Relaxed structures: Cu6SeS5

One point defect at a time was put into Cu6SeS5: S vacancy (site 1 of 5); Cu vacancy (site 1 of 6); Cu vacancy (site 6 of 6). The perfect cell has 36 atoms. Its lattice was held, and the atoms relaxed.

Cu6SeS5 (P3m1), relaxed in PBE:
{"group": "P3m1", "cell": {"a": 3.831, "c": 16.726}, "sites": [["Cu", "1b", "1/3", "2/3", 0.258], ["Cu", "1b", "1/3", "2/3", 0.6111], ["Cu", "1b", "1/3", "2/3", 0.8936], ["Cu", "1c", "2/3", "1/3", 0.102], ["Cu", "1c", "2/3", "1/3", 0.3809], ["Cu", "1c", "2/3", "1/3", 0.755], ["S", "1a", 0, 0, 0.0627], ["S", "1a", 0, 0, 0.5707], ["S", "1a", 0, 0, 0.9357], ["S", "1b", "1/3", "2/3", 0.7526], ["S", "1c", "2/3", "1/3", 0.2431], ["Se", "1a", 0, 0, 0.4346]]}

A neutral S vacancy (site 1 of 5) in Cu6SeS5 (P3m1), 36-atom cell, relaxed in PBE:
{"group": "P31m", "cell": {"a": 6.635, "c": 16.726}, "sites": [["Cu", "3c", 0, 0.3143, 0.0994], ["Cu", "3c", 0, 0.3325, 0.3815], ["Cu", "3c", 0, 0.3371, 0.7531], ["Cu", "3c", 0, 0.5803, 0.884], ["Cu", "3c", 0, 0.6649, 0.6115], ["Cu", "3c", 0, 0.6664, 0.2623], ["S", "1a", 0, 0, 0.0506], ["S", "1a", 0, 0, 0.573], ["S", "2b", "1/3", "2/3", 0.0692], ["S", "2b", "1/3", "2/3", 0.5717], ["S", "2b", "1/3", "2/3", 0.9415], ["S", "3c", 0, 0.333, 0.244], ["S", "3c", 0, 0.6715, 0.7536], ["Se", "1a", 0, 0, 0.4364], ["Se", "2b", "1/3", "2/3", 0.4355]]}

A neutral Cu vacancy (site 1 of 6) in Cu6SeS5 (P3m1), 36-atom cell, relaxed in PBE:
{"group": "P31m", "cell": {"a": 6.635, "c": 16.726}, "sites": [["Cu", "1a", 0, 0, 0.1081], ["Cu", "1a", 0, 0, 0.7493], ["Cu", "2b", "1/3", "2/3", 0.1037], ["Cu", "2b", "1/3", "2/3", 0.386], ["Cu", "2b", "1/3", "2/3", 0.7496], ["Cu", "3c", 0, 0.3311, 0.611], ["Cu", "3c", 0, 0.3317, 0.258], ["Cu", "3c", 0, 0.3329, 0.894], ["S", "1a", 0, 0, 0.2446], ["S", "2b", "1/3", "2/3", 0.245], ["S", "3c", 0, 0.3334, 0.7527], ["S", "3c", 0, 0.6644, 0.5677], ["S", "3c", 0, 0.6663, 0.9359], ["S", "3c", 0, 0.6682, 0.0629], ["Se", "3c", 0, 0.6849, 0.4338]]}

A neutral Cu vacancy (site 6 of 6) in Cu6SeS5 (P3m1), 36-atom cell, relaxed in PBE:
{"group": "P31m", "cell": {"a": 6.635, "c": 16.726}, "sites": [["Cu", "1a", 0, 0, 0.1014], ["Cu", "1a", 0, 0, 0.3813], ["Cu", "2b", "1/3", "2/3", 0.1014], ["Cu", "2b", "1/3", "2/3", 0.3814], ["Cu", "2b", "1/3", "2/3", 0.7531], ["Cu", "3c", 0, 0.3305, 0.6156], ["Cu", "3c", 0, 0.3308, 0.8901], ["Cu", "3c", 0, 0.3334, 0.2581], ["S", "1a", 0, 0, 0.2431], ["S", "2b", "1/3", "2/3", 0.2431], ["S", "3c", 0, 0.3308, 0.753], ["S", "3c", 0, 0.6661, 0.572], ["S", "3c", 0, 0.6662, 0.9344], ["S", "3c", 0, 0.6669, 0.0615], ["Se", "3c", 0, 0.6669, 0.436]]}
